Relaxed structures: Mg2CdHgSe4

In Mg2CdHgSe4, one Cd atom in 4 was replaced by Li, Al or In. All runs used one cell of 32 atoms, in which the atoms and the lattice relaxed.

Mg2CdHgSe4 (P3m1), relaxed in r2SCAN:
{"group": "P3m1", "cell": {"a": 4.292, "c": 13.918}, "sites": [["Cd", "1a", 0, 0, 0.7545], ["Hg", "1c", "2/3", "1/3", 0.4939], ["Mg", "1a", 0, 0, 0.2472], ["Mg", "1c", "2/3", "1/3", 0.006], ["Se", "1a", 0, 0, 0.0617], ["Se", "1a", 0, 0, 0.5632], ["Se", "1c", "2/3", "1/3", 0.3015], ["Se", "1c", "2/3", "1/3", 0.8204]]}

Mg2CdHgSe4 (P3m1), relaxed in r2SCAN+D3(BJ):
{"group": "P3m1", "cell": {"a": 4.268, "c": 13.844}, "sites": [["Cd", "1a", 0, 0, 0.7545], ["Hg", "1c", "2/3", "1/3", 0.4936], ["Mg", "1a", 0, 0, 0.2471], ["Mg", "1c", "2/3", "1/3", 0.0062], ["Se", "1a", 0, 0, 0.0617], ["Se", "1a", 0, 0, 0.5633], ["Se", "1c", "2/3", "1/3", 0.3012], ["Se", "1c", "2/3", "1/3", 0.8207]]}

Li substituting for Cd in Mg2CdHgSe4 (P3m1), 1 in 4, spin-polarized, relaxed in r2SCAN:
{"group": "P3m1", "cell": {"a": 8.51, "c": 13.954}, "sites": [["Cd", "3d", 0.1714, 0.3428, 0.7599], ["Hg", "1a", 0, 0, 0.4976], ["Hg", "3d", 0.5039, 0.0078, 0.4925], ["Li", "1c", "2/3", "1/3", 0.7534], ["Mg", "1a", 0, 0, 0.0031], ["Mg", "1c", "2/3", "1/3", 0.2453], ["Mg", "3d", 0.166, 0.3321, 0.2454], ["Mg", "3d", 0.5004, 0.0008, 0.0013], ["Se", "1a", 0, 0, 0.3051], ["Se", "1a", 0, 0, 0.8179], ["Se", "1c", "2/3", "1/3", 0.0622], ["Se", "1c", "2/3", "1/3", 0.5699], ["Se", "3d", 0.0004, 0.5002, 0.3023], ["Se", "3d", 0.1668, 0.3335, 0.0612], ["Se", "3d", 0.1683, 0.3365, 0.5658], ["Se", "3d", 0.5072, 0.0145, 0.8178]]}

Li substituting for Cd in Mg2CdHgSe4 (P3m1), 1 in 4, spin-polarized, relaxed in PBEsol:
{"group": "P3m1", "cell": {"a": 8.473, "c": 13.855}, "sites": [["Cd", "3d", 0.1716, 0.3432, 0.7597], ["Hg", "1a", 0, 0, 0.4989], ["Hg", "3d", 0.5035, 0.007, 0.4937], ["Li", "1c", "2/3", "1/3", 0.7519], ["Mg", "1a", 0, 0, 0.0022], ["Mg", "1c", "2/3", "1/3", 0.2462], ["Mg", "3d", 0.1659, 0.3319, 0.2461], ["Mg", "3d", 0.5003, 0.0006, 0.0006], ["Se", "1a", 0, 0, 0.3069], ["Se", "1a", 0, 0, 0.8158], ["Se", "1c", "2/3", "1/3", 0.0619], ["Se", "1c", "2/3", "1/3", 0.5693], ["Se", "3d", 0.0006, 0.5003, 0.3036], ["Se", "3d", 0.1667, 0.3335, 0.061], ["Se", "3d", 0.1683, 0.3366, 0.566], ["Se", "3d", 0.5076, 0.0152, 0.8159]]}

Li substituting for Cd in Mg2CdHgSe4 (P3m1), 1 in 4, spin-polarized, relaxed in r2SCAN+D3(BJ):
{"group": "P3m1", "cell": {"a": 8.458, "c": 13.876}, "sites": [["Cd", "3d", 0.1715, 0.3431, 0.7598], ["Hg", "1a", 0, 0, 0.4978], ["Hg", "3d", 0.5042, 0.0085, 0.4924], ["Li", "1c", "2/3", "1/3", 0.7535], ["Mg", "1a", 0, 0, 0.003], ["Mg", "1c", "2/3", "1/3", 0.2453], ["Mg", "3d", 0.166, 0.3319, 0.2453], ["Mg", "3d", 0.5004, 0.0009, 0.0011], ["Se", "1a", 0, 0, 0.3052], ["Se", "1a", 0, 0, 0.8179], ["Se", "1c", "2/3", "1/3", 0.0622], ["Se", "1c", "2/3", "1/3", 0.5712], ["Se", "3d", 0.0004, 0.5002, 0.3023], ["Se", "3d", 0.1668, 0.3336, 0.0611], ["Se", "3d", 0.1684, 0.3368, 0.566], ["Se", "3d", 0.508, 0.0159, 0.8176]]}

Al substituting for Cd in Mg2CdHgSe4 (P3m1), 1 in 4, relaxed in r2SCAN:
{"group": "P3m1", "cell": {"a": 8.575, "c": 13.899}, "sites": [["Al", "1c", "2/3", "1/3", 0.7567], ["Cd", "3d", 0.1632, 0.3263, 0.7514], ["Hg", "1a", 0, 0, 0.4855], ["Hg", "3d", 0.0001, 0.5001, 0.4986], ["Mg", "1a", 0, 0, 0.0113], ["Mg", "1c", "2/3", "1/3", 0.2493], ["Mg", "3d", 0.1687, 0.3374, 0.2463], ["Mg", "3d", 0.5021, 0.0043, 0.0048], ["Se", "1a", 0, 0, 0.2928], ["Se", "1a", 0, 0, 0.8258], ["Se", "1c", "2/3", "1/3", 0.0631], ["Se", "1c", "2/3", "1/3", 0.5835], ["Se", "3d", 0.1643, 0.3286, 0.5628], ["Se", "3d", 0.1688, 0.3376, 0.0588], ["Se", "3d", 0.5006, 0.0011, 0.3033], ["Se", "3d", 0.5113, 0.0226, 0.8157]]}

Al substituting for Cd in Mg2CdHgSe4 (P3m1), 1 in 4, relaxed in PBEsol:
{"group": "P3m1", "cell": {"a": 8.56, "c": 13.739}, "sites": [["Al", "1c", "2/3", "1/3", 0.7546], ["Cd", "3d", 0.1631, 0.3262, 0.7522], ["Hg", "1a", 0, 0, 0.4856], ["Hg", "3d", 0.0023, 0.5012, 0.501], ["Mg", "1a", 0, 0, 0.0129], ["Mg", "1c", "2/3", "1/3", 0.2505], ["Mg", "3d", 0.1692, 0.3384, 0.2477], ["Mg", "3d", 0.5021, 0.0041, 0.004], ["Se", "1a", 0, 0, 0.2928], ["Se", "1a", 0, 0, 0.8249], ["Se", "1c", "2/3", "1/3", 0.0626], ["Se", "1c", "2/3", "1/3", 0.5779], ["Se", "3d", 0.1636, 0.3273, 0.5619], ["Se", "3d", 0.1691, 0.3382, 0.0587], ["Se", "3d", 0.5006, 0.0013, 0.3054], ["Se", "3d", 0.5102, 0.0204, 0.813]]}

Al substituting for Cd in Mg2CdHgSe4 (P3m1), 1 in 4, relaxed in r2SCAN+D3(BJ):
{"group": "P3m1", "cell": {"a": 8.525, "c": 13.828}, "sites": [["Al", "1c", "2/3", "1/3", 0.7571], ["Cd", "3d", 0.1632, 0.3265, 0.7514], ["Hg", "1a", 0, 0, 0.4845], ["Hg", "3d", 0.5002, 0.0004, 0.4983], ["Mg", "1a", 0, 0, 0.0119], ["Mg", "1c", "2/3", "1/3", 0.2492], ["Mg", "3d", 0.1689, 0.3377, 0.2462], ["Mg", "3d", 0.5021, 0.0041, 0.0049], ["Se", "1a", 0, 0, 0.292], ["Se", "1a", 0, 0, 0.8264], ["Se", "1c", "2/3", "1/3", 0.0631], ["Se", "1c", "2/3", "1/3", 0.5838], ["Se", "3d", 0.1642, 0.3284, 0.5627], ["Se", "3d", 0.1689, 0.3378, 0.0588], ["Se", "3d", 0.5006, 0.0012, 0.3032], ["Se", "3d", 0.511, 0.0219, 0.816]]}

In substituting for Cd in Mg2CdHgSe4 (P3m1), 1 in 4, relaxed in r2SCAN:
{"group": "P3m1", "cell": {"a": 8.625, "c": 13.936}, "sites": [["Cd", "3d", 0.1644, 0.3289, 0.7513], ["Hg", "1a", 0, 0, 0.4929], ["Hg", "3d", 0.002, 0.501, 0.4943], ["In", "1c", "2/3", "1/3", 0.7563], ["Mg", "1a", 0, 0, 0.0081], ["Mg", "1c", "2/3", "1/3", 0.2471], ["Mg", "3d", 0.0009, 0.5004, 0.0088], ["Mg", "3d", 0.1667, 0.3335, 0.2478], ["Se", "1a", 0, 0, 0.2997], ["Se", "1a", 0, 0, 0.8221], ["Se", "1c", "2/3", "1/3", 0.0605], ["Se", "1c", "2/3", "1/3", 0.5649], ["Se", "3d", 0.003, 0.5015, 0.8211], ["Se", "3d", 0.1662, 0.3323, 0.562], ["Se", "3d", 0.1667, 0.3333, 0.0616], ["Se", "3d", 0.5003, 0.0005, 0.3003]]}

In substituting for Cd in Mg2CdHgSe4 (P3m1), 1 in 4, relaxed in PBEsol:
{"group": "P3m1", "cell": {"a": 8.6, "c": 13.806}, "sites": [["Cd", "3d", 0.1643, 0.3287, 0.7513], ["Hg", "1a", 0, 0, 0.4934], ["Hg", "3d", 0.0024, 0.5012, 0.4958], ["In", "1c", "2/3", "1/3", 0.7556], ["Mg", "1a", 0, 0, 0.0083], ["Mg", "1c", "2/3", "1/3", 0.248], ["Mg", "3d", 0.0009, 0.5005, 0.0086], ["Mg", "3d", 0.1669, 0.3339, 0.2488], ["Se", "1a", 0, 0, 0.3003], ["Se", "1a", 0, 0, 0.8206], ["Se", "1c", "2/3", "1/3", 0.0602], ["Se", "1c", "2/3", "1/3", 0.5628], ["Se", "3d", 0.004, 0.502, 0.8192], ["Se", "3d", 0.1659, 0.3319, 0.5612], ["Se", "3d", 0.1667, 0.3334, 0.0614], ["Se", "3d", 0.5003, 0.0006, 0.3017]]}

In substituting for Cd in Mg2CdHgSe4 (P3m1), 1 in 4, relaxed in r2SCAN+D3(BJ):
{"group": "P3m1", "cell": {"a": 8.576, "c": 13.86}, "sites": [["Cd", "3d", 0.1644, 0.3288, 0.7513], ["Hg", "1a", 0, 0, 0.4926], ["Hg", "3d", 0.0015, 0.5008, 0.4938], ["In", "1c", "2/3", "1/3", 0.7567], ["Mg", "1a", 0, 0, 0.0084], ["Mg", "1c", "2/3", "1/3", 0.2469], ["Mg", "3d", 0.001, 0.5005, 0.0091], ["Mg", "3d", 0.1667, 0.3334, 0.2478], ["Se", "1a", 0, 0, 0.2994], ["Se", "1a", 0, 0, 0.8225], ["Se", "1c", "2/3", "1/3", 0.0603], ["Se", "1c", "2/3", "1/3", 0.5651], ["Se", "3d", 0.0035, 0.5018, 0.8215], ["Se", "3d", 0.1662, 0.3325, 0.562], ["Se", "3d", 0.1666, 0.3332, 0.0617], ["Se", "3d", 0.5003, 0.0006, 0.2999]]}
